Relaxed structures: Ga2Al3P2As3

In Ga2Al3P2As3, every Ga atom was replaced by B or In. Each began in the structure of Ga2Al3P2As3, and the atoms and the lattice relaxed within its symmetry.

Ga2Al3P2As3 (Imm2), relaxed in revTPSS (VASP):
{"group": "Imm2", "cell": {"a": 3.959, "b": 3.959, "c": 27.953}, "sites": [["Al", "2a", 0, 0, 0.4044], ["Al", "2a", 0, 0, 0.5958], ["Al", "2a", 0, 0, 0.8013], ["As", "2b", 0, 0.5, 0.1471], ["As", "2b", 0, 0.5, 0.3529], ["As", "2b", 0, 0.5, 0.7499], ["Ga", "2a", 0, 0, 0.0001], ["Ga", "2a", 0, 0, 0.1985], ["P", "2b", 0, 0.5, 0.5481], ["P", "2b", 0, 0.5, 0.952]]}

B2Al3P2As3 (Imm2), relaxed in revTPSS (VASP):
{"group": "Imm2", "cell": {"a": 3.654, "b": 3.656, "c": 27.136}, "sites": [["Al", "2a", 0, 0, 0.4094], ["Al", "2a", 0, 0, 0.5959], ["Al", "2a", 0, 0, 0.7961], ["As", "2b", 0, 0.5, 0.1536], ["As", "2b", 0, 0.5, 0.3527], ["As", "2b", 0, 0.5, 0.7383], ["B", "2a", 0, 0, 0.0027], ["B", "2a", 0, 0, 0.1959], ["P", "2b", 0, 0.5, 0.5421], ["P", "2b", 0, 0.5, 0.9633]]}

B2Al3P2As3 (Imm2), relaxed in revPBE+D3(BJ) (CP2K):
{"group": "Imm2", "cell": {"a": 3.608, "b": 3.61, "c": 26.844}, "sites": [["Al", "2b", 0, 0.5, 0.4098], ["Al", "2b", 0, 0.5, 0.5956], ["Al", "2b", 0, 0.5, 0.7961], ["As", "2a", 0, 0, 0.1533], ["As", "2a", 0, 0, 0.3529], ["As", "2a", 0, 0, 0.7383], ["B", "2b", 0, 0.5, 0.0027], ["B", "2b", 0, 0.5, 0.1958], ["P", "2a", 0, 0, 0.5419], ["P", "2a", 0, 0, 0.9635]]}

In2Al3P2As3 (Imm2), relaxed in PBEsol (VASP):
{"group": "Imm2", "cell": {"a": 4.068, "b": 4.068, "c": 28.768}, "sites": [["Al", "2b", 0, 0.5, 0.1958], ["Al", "2b", 0, 0.5, 0.4043], ["Al", "2b", 0, 0.5, 0.5985], ["As", "2a", 0, 0, 0.147], ["As", "2a", 0, 0, 0.3564], ["As", "2a", 0, 0, 0.7437], ["In", "2b", 0, 0.5, 0.0014], ["In", "2b", 0, 0.5, 0.8001], ["P", "2a", 0, 0, 0.5542], ["P", "2a", 0, 0, 0.9486]]}

In2Al3P2As3 (Imm2), relaxed in revTPSS (VASP):
{"group": "Imm2", "cell": {"a": 4.076, "b": 4.076, "c": 28.885}, "sites": [["Al", "2a", 0, 0, 0.1956], ["Al", "2a", 0, 0, 0.4041], ["Al", "2a", 0, 0, 0.5988], ["As", "2b", 0, 0.5, 0.1472], ["As", "2b", 0, 0.5, 0.3565], ["As", "2b", 0, 0.5, 0.7433], ["In", "2a", 0, 0, 0.0015], ["In", "2a", 0, 0, 0.8], ["P", "2b", 0, 0.5, 0.5548], ["P", "2b", 0, 0.5, 0.9482]]}

In2Al3P2As3 (Imm2), relaxed in revPBE+D3(BJ) (CP2K):
{"group": "Imm2", "cell": {"a": 4.038, "b": 4.038, "c": 28.66}, "sites": [["Al", "2b", 0, 0.5, 0.1952], ["Al", "2b", 0, 0.5, 0.4045], ["Al", "2b", 0, 0.5, 0.5987], ["As", "2a", 0, 0, 0.1468], ["As", "2a", 0, 0, 0.3571], ["As", "2a", 0, 0, 0.7428], ["In", "2b", 0, 0.5, 0.0016], ["In", "2b", 0, 0.5, 0.8], ["P", "2a", 0, 0, 0.5551], ["P", "2a", 0, 0, 0.9482]]}

In2Al3P2As3 (Imm2), held on the lattice of Ga2Al3P2As3, relaxed in PBEsol (VASP):
{"group": "Imm2", "cell": {"a": 3.952, "b": 3.952, "c": 27.917}, "sites": [["Al", "2a", 0, 0, 0.4015], ["Al", "2a", 0, 0, 0.5957], ["Al", "2a", 0, 0, 0.8044], ["As", "2b", 0, 0.5, 0.1434], ["As", "2b", 0, 0.5, 0.353], ["As", "2b", 0, 0.5, 0.7565], ["In", "2a", 0, 0, 0.1999], ["In", "2a", 0, 0, 0.9986], ["P", "2b", 0, 0.5, 0.5516], ["P", "2b", 0, 0.5, 0.9455]]}

In2Al3P2As3 (Imm2), held on the lattice of Ga2Al3P2As3, relaxed in revTPSS (VASP):
{"group": "Imm2", "cell": {"a": 3.959, "b": 3.959, "c": 27.954}, "sites": [["Al", "2a", 0, 0, 0.4012], ["Al", "2a", 0, 0, 0.5958], ["Al", "2a", 0, 0, 0.8045], ["As", "2b", 0, 0.5, 0.1433], ["As", "2b", 0, 0.5, 0.3529], ["As", "2b", 0, 0.5, 0.7569], ["In", "2a", 0, 0, 0.2001], ["In", "2a", 0, 0, 0.9985], ["P", "2b", 0, 0.5, 0.552], ["P", "2b", 0, 0.5, 0.945]]}

In2Al3P2As3 (Imm2), held on the lattice of Ga2Al3P2As3, relaxed in revPBE+D3(BJ) (CP2K):
{"group": "Imm2", "cell": {"a": 3.922, "b": 3.926, "c": 27.712}, "sites": [["Al", "2a", 0, 0, 0.4013], ["Al", "2a", 0, 0, 0.5954], ["Al", "2a", 0, 0, 0.8049], ["As", "2b", 0, 0.5, 0.1427], ["As", "2b", 0, 0.5, 0.3532], ["As", "2b", 0, 0.5, 0.7575], ["In", "2a", 0, 0, 0.2], ["In", "2a", 0, 0, 0.9983], ["P", "2b", 0, 0.5, 0.552], ["P", "2b", 0, 0.5, 0.9447]]}
